Relaxed structures: YScGa4Al2N8

In YScGa4Al2N8, every Sc atom was replaced by As or Sb. Each began in the structure of YScGa4Al2N8, and the atoms and the lattice relaxed within its symmetry.

YAsGa4Al2N8 (I-4m2), held on the lattice of YScGa4Al2N8, relaxed in PBE (Quantum ESPRESSO):
{"group": "I-4m2", "cell": {"a": 6.619, "c": 9.206}, "sites": [["Al", "4e", 0, 0, 0.2465], ["As", "2d", 0, 0.5, 0.75], ["Ga", "8g", 0.2478, 0.2478, 0], ["N", "8i", 0, 0.2266, 0.119], ["N", "8i", 0, 0.2289, 0.6214], ["Y", "2c", 0, 0.5, 0.25]]}
